Relaxed structures: K2MnF4

A uniaxial stress strained K2MnF4 along [110]. Positive strain is tensile. Indices refer to the conventional cell of the ordered crystal (I4/mmm). The atoms and the rest of the lattice relaxed, so that the only stress is the imposed one.

K2MnF4 (I4/mmm), spin-polarized, relaxed in PBEsol (GPAW):
{"group": "I4/mmm", "cell": {"a": 4.176, "c": 13.108}, "sites": [["F", "4c", 0, 0.5, 0], ["F", "4e", 0, 0, 0.1599], ["K", "4e", 0, 0, 0.3551], ["Mn", "2a", 0, 0, 0]]}

K2MnF4 (I4/mmm), -1.5% uniaxial strain along [110], spin-polarized, relaxed in PBEsol (GPAW):
{"group": "Fmmm", "cell": {"a": 5.818, "b": 5.949, "c": 13.147}, "sites": [["F", "8e", 0.25, 0.25, 0], ["F", "8i", 0, 0, 0.1599], ["K", "8i", 0, 0, 0.3547], ["Mn", "4a", 0, 0, 0]]}

K2MnF4 (I4/mmm), -0.75% uniaxial strain along [110], spin-polarized, relaxed in PBEsol (GPAW):
{"group": "Fmmm", "cell": {"a": 5.862, "b": 5.927, "c": 13.128}, "sites": [["F", "8e", 0.25, 0.25, 0], ["F", "8i", 0, 0, 0.1599], ["K", "8i", 0, 0, 0.3549], ["Mn", "4a", 0, 0, 0]]}

K2MnF4 (I4/mmm), +0.75% uniaxial strain along [110], spin-polarized, relaxed in PBEsol (GPAW):
{"group": "Fmmm", "cell": {"a": 5.884, "b": 5.951, "c": 13.089}, "sites": [["F", "8e", 0.25, 0.25, 0], ["F", "8i", 0, 0, 0.1599], ["K", "8i", 0, 0, 0.3553], ["Mn", "4a", 0, 0, 0]]}

K2MnF4 (I4/mmm), +1.5% uniaxial strain along [110], spin-polarized, relaxed in PBEsol (GPAW):
{"group": "Fmmm", "cell": {"a": 5.863, "b": 5.995, "c": 13.069}, "sites": [["F", "8e", 0.25, 0.25, 0], ["F", "8i", 0, 0, 0.1599], ["K", "8i", 0, 0, 0.3555], ["Mn", "4a", 0, 0, 0]]}

K2MnF4 (I4/mmm), +1.5% uniaxial strain along [110], other dimensions held, spin-polarized, relaxed in PBEsol (GPAW):
{"group": "Fmmm", "cell": {"a": 5.905, "b": 5.995, "c": 13.108}, "sites": [["F", "8e", 0.25, 0.25, 0], ["F", "8i", 0, 0, 0.1595], ["K", "8i", 0, 0, 0.3556], ["Mn", "4a", 0, 0, 0]]}
